Relaxed structures: Ag6STeI2

In Ag6STeI2, every I atom was replaced by Cl or Br. Each began in the structure of Ag6STeI2, and the atoms and the lattice relaxed within its symmetry.

Ag6STeBr2 (C2), held on the lattice of Ag6STeI2, relaxed in PBE (VASP):
{"group": "C2", "cell": {"a": 7.144, "b": 7.373, "c": 10.21, "beta": 91.43}, "sites": [["Ag", "4c", 0.001, 0.1184, 0.7296], ["Ag", "4c", 0.1777, 0.6958, 0.0835], ["Ag", "4c", 0.2096, 0.6866, 0.4999], ["Br", "4c", 0.0027, 0.5023, 0.7228], ["S", "2b", 0, 0.9789, 0.5], ["Te", "2a", 0, 0.0148, 0]]}
